Hf3S5Se (R3)

The starting structure is that of HfS2 (P-3m1), with 1/6 of the S replaced by Se in one ordered arrangement.

r2SCAN+D3(BJ): meta-GGA DFT (VASP), gave the structure
HSE06@PBE: hybrid DFT (GPAW), at the r2SCAN+D3(BJ) geometry
PBE+D3(BJ): plane-wave DFT (VASP), relaxed for itself

Computing times, on virtual CPUs of a shared server
Method | k-points | One run
r2SCAN+D3(BJ) (VASP) | 5×5×5 | not given
r2SCAN+D3(BJ) (GPAW) | 5×5×5 | 3.5 min on 8 CPUs
PBE+D3(BJ) (VASP) | 5×5×5 | not given
r2SCAN (VASP) | 5×5×5 | not given
HSE06@PBE (GPAW) | 3×3×3 | 3.1 min on 2 CPUs
One run is the wall time to compute the 9-atom cell from scratch, at fixed geometry with those k-points, plus any analysis of its bands, orbitals and charges, which differs between methods.

The HSE06@PBE k-mesh misses a band edge, which was reached by a step of 0.45 eV along the r2SCAN+D3(BJ) bands. The formation energy's elemental references include the S8 molecule.

The crystal is trigonal (R3). Its primitive cell in POSCAR format:
Hf3S5Se
1.0
3.1518 1.8197 5.9442
-3.1518 1.8197 5.9442
0 -3.6394 5.9442
S Se Hf
5 1 3
Direct
0.2544 0.2544 0.2544
0.7499 0.4114 0.0812
0.4114 0.0812 0.7499
0.5878 0.5878 0.5878
0.0812 0.7499 0.4114
0.9113 0.9113 0.9113
0.6648 0.0013 0.338
0.338 0.6648 0.0013
0.0013 0.338 0.6648

Property | r2SCAN+D3(BJ) | HSE06@PBE | PBE+D3(BJ)
Band gap (eV) | 1.27 | 1.86 | 0.76
Formation energy (eV/atom) | −1.840 | n/a | −1.636
Volume per atom (Å³) | 22.73 | n/a | 22.02
Bulk modulus (GPa) | n/a | n/a | 39
Harmonic-mean electron mass (m_e) | 0.595 | n/a | 0.530

In r2SCAN+D3(BJ) the gap is indirect; the valence edge is mainly S p and Se p; the conduction edge is mainly Hf d.

The measured band gap is 1.729 eV at 300 K (Lin et al., 2022; on samples of about this composition whose sites are disordered), while HSE06@PBE gives 1.86 eV.

At 0 K, PBE+D3(BJ) finds no imaginary vibration at the zone centre.